Relaxed structures: HfVN2

In HfVN2, the spins of the V atoms were started parallel, alternating in sign from one plane of V to the next, or absent. Indices refer to the conventional cell of the ordered crystal (P4/mmm). On the cubic axes of the simpler crystal in which V and Hf aren't told apart, (001) is of the type {100}, (100) is of the type {110} and (110) is of the type {100}. The atoms, the lattice and the sizes of the moments relaxed in each state.

HfVN2 (P4/mmm), spins ferromagnetic, unstable to distortion according to a learned potential, relaxed in SCAN (VASP) (doubtful):
{"group": "P4/mmm", "cell": {"a": 3.091, "c": 4.392}, "sites": [["Hf", "1d", 0.5, 0.5, 0.5], ["N", "1b", 0, 0, 0.5], ["N", "1c", 0.5, 0.5, 0], ["V", "1a", 0, 0, 0]]}

HfVN2 (P4/mmm), no spin, relaxed in SCAN (VASP):
{"group": "P4/mmm", "cell": {"a": 3.068, "c": 4.336}, "sites": [["Hf", "1d", 0.5, 0.5, 0.5], ["N", "1b", 0, 0, 0.5], ["N", "1c", 0.5, 0.5, 0], ["V", "1a", 0, 0, 0]]}
